Crystal record: Zn4STe3 (I-42m)

The starting structure is that of ZnTe (F-43m), with 1/4 of the Te replaced by S in one ordered arrangement.

HSE06: hybrid DFT (VASP), gave the structure
r2SCAN: meta-GGA DFT (VASP), relaxed for itself
PET-MAD-S 1.6: machine-learned potential, relaxed for itself

Computing times, on virtual CPUs of a shared Intel Xeon server
Method | k-points | One run
HSE06 (VASP) | 2×2×2 | 3.5 min on 2 CPUs
r2SCAN (VASP) | 6×6×6 | 6.8 min on 2 CPUs
HSE12s (VASP) | 4×4×4 | 8.5 min on 16 CPUs
PET-MAD-S 1.6 | n/a | under 1 s on 1 CPU
One run is the wall time to compute the 8-atom cell from scratch, at fixed geometry with those k-points, plus any analysis of its bands, orbitals and charges, which differs between methods. Semilocal runs correct the energies, forces and stresses of HSE06 (VASP) for a coarse k-mesh, and a single run's time leaves them out.

Spin-orbit coupling is left out of the properties listed below, though the crystal holds Te. The formation energy's elemental references include the S8 molecule. The HSE06 k-mesh is coarse, which can put its gap about 0.1 eV off. A review of the runs doubts the band gap from SOGGA (VASP), as the result may owe much to the strain of another method's geometry.

data_Zn4STe3
_symmetry_space_group_name_H-M 'I-42m'
_symmetry_Int_Tables_number 121
_cell_length_a 5.963
_cell_length_b 5.963
_cell_length_c 11.894
_cell_angle_alpha 90
_cell_angle_beta 90
_cell_angle_gamma 90
loop_
_atom_site_label
_atom_site_fract_x
_atom_site_fract_y
_atom_site_fract_z
S1 0 0 0.5
Zn1 0.2704 0.2704 0.1174
Te1 0 0 0
Te2 0 0.5 0.25

At 0 K, PBEsol in the program GPAW finds no imaginary vibration at the zone centre.

Property | HSE06 | r2SCAN | PET-MAD-S 1.6
Band gap (eV) | 2.20 | 1.77 | n/a
Formation energy (eV/atom) | −0.667 | −0.640 | −0.673
Volume per atom (Å³) | 26.44 | 26.04 | 26.03
Bulk modulus (GPa) | n/a | n/a | 52
Harmonic-mean electron mass (m_e) | n/a | 0.137 | n/a

In HSE06 the gap is direct; the valence edge is mainly Te p; the conduction edge is mainly Zn s and Te s. The force field Stillinger-Weber disagrees on the bulk modulus, giving 77 GPa. SOGGA typically makes a semiconductor's gap 1.2 eV too narrow. SOGGA in the program VASP disagrees on the band gap, giving 1.12 eV.